Relaxed structures: ZnS

Biaxial strain was applied to ZnS in the (0001) plane. Positive strain is tensile. The atoms and the rest of the lattice relaxed, so that the only stress is the imposed one.

ZnS (P63mc), -0.5% biaxial strain in the (0001) plane, relaxed in PBE (VASP):
{"group": "P6_3mc", "cell": {"a": 3.827, "c": 6.326}, "sites": [["S", "2b", "1/3", "2/3", 0.374], ["Zn", "2b", "1/3", "2/3", 0.001]]}

ZnS (P63mc), -1.5% biaxial strain in the (0001) plane, other dimensions held, relaxed in PBE (VASP):
{"group": "P6_3mc", "cell": {"a": 3.789, "c": 6.307}, "sites": [["S", "2b", "1/3", "2/3", 0.3733], ["Zn", "2b", "1/3", "2/3", 0.0017]]}
